Relaxed structures: Si6Sn3GeC2

One point defect at a time was put into Si6Sn3GeC2: Si vacancy (site 2 of 2); Si-on-C antisite (site 1 of 2). The perfect cell has 36 atoms. Its lattice was held, and the atoms relaxed.

A neutral Si vacancy (site 2 of 2) in Si6Sn3GeC2 (P3), 36-atom cell, relaxed in PBEsol:
35
Lattice="-3.2587 -5.6443 -6.2424 3.2587 -5.6443 6.2424 -6.5175 0 6.2424" pbc="T T T"
Sn -5.447 -5.666 -3.928
Sn -2.085 -7.307 -2.162
C -5.482 -5.658 -1.684
Ge -2.37 -3.709 -1.741
Si -1.271 -9.649 -1.185
Si -4.492 -7.201 -1.17
Si -1.304 -1.553 -1.172
Si -7.306 -5.683 -1.141
Si -4.637 -4.076 -1.105
Si -1.225 -6.133 0.854
Si -1.385 -9.165 1.139
Si -4.014 -7.444 1.141
Si -7.7 -6.016 1.185
Si -4.643 -3.51 1.192
Si -0.715 -1.788 1.163
C -2.2 -7.544 1.659
Sn -2.14 -3.85 1.742
Sn 0.997 -5.65 2.222
Sn -5.431 -5.667 2.364
Sn -2.092 -7.518 3.902
Sn -5.466 -1.917 3.962
Ge -2.107 -3.706 4.405
Ge -5.425 -9.42 4.501
C -5.009 -5.685 4.468
C 1.066 -5.591 4.501
Si -4.478 -7.277 5.138
Si -0.748 -5.605 5.068
Si -4.459 -4.049 5.075
Si -3.957 -7.423 7.434
Si -1.188 -6.022 7.389
Si -4.627 -3.481 7.421
C -2.161 -7.528 7.953
C -5.435 -1.868 7.961
Sn -5.444 -9.403 8.127
Sn -2.19 -3.783 8.129

A neutral Si-on-C antisite (site 1 of 2) in Si6Sn3GeC2 (P3), 36-atom cell, relaxed in PBEsol:
{"group": "R3", "cell": {"a": 11.289, "c": 18.727}, "sites": [["C", "3a", 0, 0, 0.2023], ["C", "3a", 0, 0, 0.8692], ["C", "9b", 0.0027, 0.6688, 0.6871], ["Ge", "9b", 0.0003, 0.3453, 0.5382], ["Si", "3a", 0, 0, 0.5365], ["Si", "9b", 0.0844, 0.8511, 0.0497], ["Si", "9b", 0.0858, 0.8489, 0.7209], ["Si", "9b", 0.0861, 0.8484, 0.3792], ["Si", "9b", 0.0875, 0.8993, 0.8428], ["Si", "9b", 0.0931, 0.9061, 0.1735], ["Si", "9b", 0.1045, 0.2199, 0.5009], ["Sn", "3a", 0, 0, 0.3229], ["Sn", "3a", 0, 0, 0.6697], ["Sn", "3a", 0, 0, 0.9892], ["Sn", "9b", 0, 0.3358, 0.343], ["Sn", "9b", 0.0009, 0.6671, 0.2348]]}
